Relaxed structures: CuGaBr4

In CuGaBr4, every Ga atom was replaced by Al, Sc or In. Each began in the structure of CuGaBr4, and the atoms and the lattice relaxed within its symmetry.

CuGaBr4 (C2/m), unstable to distortion according to a learned potential, relaxed in LDA (SIESTA):
{"group": "C2/m", "cell": {"a": 12.19, "b": 3.692, "c": 6.375, "beta": 100.92}, "sites": [["Br", "4i", 0.1185, 0.5, 0.8622], ["Br", "4i", 0.1246, 0, 0.3792], ["Cu", "2a", 0, 0, 0], ["Ga", "2d", 0, 0.5, 0.5]]}

CuAlBr4 (C2/m), relaxed in LDA (SIESTA):
{"group": "C2/m", "cell": {"a": 12.209, "b": 3.641, "c": 6.374, "beta": 100.21}, "sites": [["Al", "2d", 0, 0.5, 0.5], ["Br", "4i", 0.1167, 0.5, 0.8551], ["Br", "4i", 0.1228, 0, 0.3847], ["Cu", "2a", 0, 0, 0]]}

CuScBr4 (C2/m), unstable to distortion according to a learned potential, relaxed in LDA (SIESTA):
{"group": "C2/m", "cell": {"a": 12.394, "b": 3.732, "c": 6.381, "beta": 97.93}, "sites": [["Br", "4i", 0.1172, 0.5, 0.8692], ["Br", "4i", 0.1289, 0, 0.3807], ["Cu", "2a", 0, 0, 0], ["Sc", "2d", 0, 0.5, 0.5]]}

CuInBr4 (C2/m), unstable to distortion according to a learned potential, relaxed in LDA (SIESTA):
{"group": "C2/m", "cell": {"a": 12.274, "b": 3.823, "c": 6.544, "beta": 100.11}, "sites": [["Br", "4i", 0.1192, 0.5, 0.8747], ["Br", "4i", 0.1297, 0, 0.3675], ["Cu", "2a", 0, 0, 0], ["In", "2d", 0, 0.5, 0.5]]}

CuInBr4 (C2/m), held on the lattice of CuGaBr4, relaxed in PBE+D3(BJ) (VASP):
{"group": "C2/m", "cell": {"a": 12.483, "b": 3.759, "c": 6.477, "beta": 101.27}, "sites": [["Br", "4i", 0.1222, 0.5, 0.8792], ["Br", "4i", 0.1316, 0, 0.3738], ["Cu", "2a", 0, 0, 0], ["In", "2d", 0, 0.5, 0.5]]}

CuInBr4 (C2/m), held on the lattice of CuGaBr4, relaxed in LDA (SIESTA):
{"group": "C2/m", "cell": {"a": 12.191, "b": 3.693, "c": 6.375, "beta": 100.93}, "sites": [["Br", "4i", 0.1242, 0.5, 0.8814], ["Br", "4i", 0.1338, 0, 0.3704], ["Cu", "2a", 0, 0, 0], ["In", "2d", 0, 0.5, 0.5]]}
